Relaxed structures: Y3Sc2InN6

Shear strain was applied to Y3Sc2InN6 between [100] and [010]. The strain is the decrease of the right angle between them, in hundredths of a radian. Indices refer to the conventional cell of the ordered crystal (Cm). Only the atoms relaxed in the strained cells.

Y3Sc2InN6 (Cm), relaxed in PBEsol (VASP):
{"group": "Cm", "cell": {"a": 17.132, "b": 3.333, "c": 5.782, "beta": 109.2}, "sites": [["In", "2a", 0.3309, 0.5, 0.1623], ["N", "2a", 0.084, 0, 0.4267], ["N", "2a", 0.0886, 0.5, 0.9109], ["N", "2a", 0.25, 0.5, 0.7466], ["N", "2a", 0.2511, 0, 0.2462], ["N", "2a", 0.4115, 0.5, 0.5957], ["N", "2a", 0.4146, 0, 0.0715], ["Sc", "2a", 0.1682, 0, 0.8307], ["Sc", "2a", 0.333, 0, 0.6756], ["Y", "2a", 0.1712, 0.5, 0.3351], ["Y", "2a", 0.4974, 0, 0.4995], ["Y", "2a", 0.4996, 0.5, 0.9991]]}

Y3Sc2InN6 (Cm), +1.5% shear strain between [100] and [010], relaxed in PBEsol (VASP):
12
Lattice="-0.025 -3.3329 0 -1.9012 -0.0143 5.4607 -8.5535 1.6022 -0.0001" pbc="T T T"
N -1.611 -1.665 0.39
In -3.205 -0.03 0.886
N -4.746 -1.714 1.344
Y -6.27 -0.05 1.829
N -7.951 -1.729 2.33
Y -1.006 -1.669 2.728
N -2.649 -0.013 3.253
Sc -4.158 -1.692 3.69
N -5.703 -0.042 4.077
Sc -7.277 -1.73 4.536
N -8.779 -0.068 4.974
Y -1.932 -3.344 5.456

Y3Sc2InN6 (Cm), +3% shear strain between [100] and [010], relaxed in PBEsol (VASP):
12
Lattice="-0.05 -3.3329 0 -1.9012 -0.0285 5.4607 -8.541 1.538 -0.0001" pbc="T T T"
N -1.622 -1.664 0.391
In -3.207 -0.06 0.886
N -4.759 -1.761 1.343
Y -6.269 -0.1 1.829
N -7.964 -1.792 2.33
Y -1.019 -1.671 2.728
N -2.649 -0.027 3.254
Sc -4.171 -1.719 3.691
N -5.702 -0.083 4.076
Sc -7.291 -1.793 4.536
N -8.779 -0.135 4.974
Y -1.957 -3.354 5.456

Y3Sc2InN6 (Cm), +4.5% shear strain between [100] and [010], relaxed in PBEsol (VASP):
12
Lattice="-0.075 -3.3329 0 -1.9012 -0.0428 5.4607 -8.5285 1.4737 -0.0001" pbc="T T T"
N -1.632 -1.662 0.391
In -3.209 -0.091 0.887
N -4.772 -1.809 1.341
Y -6.269 -0.15 1.829
N -7.977 -1.856 2.331
Y -1.031 -1.673 2.728
N -2.648 -0.04 3.256
Sc -4.183 -1.746 3.693
N -5.701 -0.123 4.074
Sc -7.306 -1.858 4.535
N -8.777 -0.201 4.973
Y -1.982 -3.366 5.457
